Relaxed structures: Mg3V2O8

In Mg3V2O8, every O atom was replaced by S or Se. Each began in the structure of Mg3V2O8, and the atoms and the lattice relaxed within its symmetry.

Mg3V2S8 (R-3m), unstable to distortion according to a learned potential, relaxed in HSE06 (VASP):
{"group": "R-3m", "cell": {"a": 6.965, "c": 19.941}, "sites": [["Mg", "3a", 0, 0, 0], ["Mg", "6c", 0, 0, 0.1665], ["S", "6c", 0, 0, 0.2885], ["S", "18h", 0.0102, 0.5051, 0.755], ["V", "6c", 0, 0, 0.3906]]}

Mg3V2S8 (R-3m), unstable to distortion according to a learned potential, relaxed in PBEsol (Quantum ESPRESSO):
{"group": "R-3m", "cell": {"a": 6.906, "c": 20.026}, "sites": [["Mg", "3a", 0, 0, 0], ["Mg", "6c", 0, 0, 0.1688], ["S", "6c", 0, 0, 0.289], ["S", "18h", 0.013, 0.5065, 0.756], ["V", "6c", 0, 0, 0.3915]]}

Mg3V2S8 (R-3m), unstable to distortion according to a learned potential, relaxed in r2SCAN (VASP):
{"group": "R-3m", "cell": {"a": 7.0, "c": 19.938}, "sites": [["Mg", "3a", 0, 0, 0], ["Mg", "6c", 0, 0, 0.1651], ["S", "6c", 0, 0, 0.2864], ["S", "18h", 0.0101, 0.505, 0.7548], ["V", "6c", 0, 0, 0.3897]]}

Mg3V2Se8 (R-3m), unstable to distortion according to a learned potential, relaxed in PBEsol (Quantum ESPRESSO):
{"group": "R-3m", "cell": {"a": 7.291, "c": 20.976}, "sites": [["Mg", "3a", 0, 0, 0], ["Mg", "6c", 0, 0, 0.1673], ["Se", "6c", 0, 0, 0.2875], ["Se", "18h", 0.014, 0.507, 0.7551], ["V", "6c", 0, 0, 0.391]]}

Mg3V2Se8 (R-3m), unstable to distortion according to a learned potential, relaxed in r2SCAN (VASP):
{"group": "R-3m", "cell": {"a": 7.393, "c": 20.887}, "sites": [["Mg", "3a", 0, 0, 0], ["Mg", "6c", 0, 0, 0.1633], ["Se", "6c", 0, 0, 0.2846], ["Se", "18h", 0.0107, 0.5054, 0.754], ["V", "6c", 0, 0, 0.389]]}
